RuNbMo2O10 (P4mm)

This crystal was modelled from VNbMo2O10 (P4; itself made from VMoO5 by substitution) by replacing V by Ru.

How was it computed?
GPAW relaxed the cell in PBE, with GPAW's PBE PAW data sets, plane waves to 800 eV, Gaussian smearing of 0.1 eV. A copy was also relaxed with the machine-learned potential PET-OMat-S.

Computing times, on virtual CPUs of a shared server
Method | k-points | One run
PBE (GPAW) | 5×5×7 | 1.9 min on 8 CPUs
LAK (VASP) | 5×5×7 | not given
PET-OMat-S | n/a | under 1 s on 1 CPU
One run is the wall time to compute the 14-atom cell from scratch, at fixed geometry with those k-points, plus any analysis of its bands, orbitals and charges, which differs between methods.

The density of states is a broadened average over interpolated bands, and can be 20% or more from the value at the Fermi level itself.

Where are the atoms?
The crystal is tetragonal (P4mm). Its primitive cell in fractional coordinates:
a, b, c = 7.009, 7.009, 3.914 Å; α, β, γ = 90°, 90°, 90°
O 0.7838 0.5 0.2551
O 0.5 0.2162 0.2551
O 0.5 0.7838 0.2551
O 0.2162 0.5 0.2551
O 0.5 0.5 0.7436
O 0 0 0.2539
O 0.2905 0 0.7535
O 0 0.7095 0.7535
O 0 0.2905 0.7535
O 0.7095 0 0.7535
Ru 0 0 0.7529
Nb 0.5 0.5 0.2055
Mo 0 0.5 0.5048
Mo 0.5 0 0.5048

What does the calculation predict?
Property | PBE | PET-OMat-S
Formation energy (eV/atom) | −1.887 | n/a
Volume per atom (Å³) | 13.73 | 13.97
Bulk modulus (GPa) | n/a | 110
Density of states within 0.4 eV of E_F (states/eV per atom) | 0.30 | n/a

It has no band gap in PBE, and the states at the Fermi level are mainly Ru d, Mo d and O p.

What is known of its stability?
At 0 K, PET-OMat-S finds no imaginary vibration in a supercell of 28 atoms.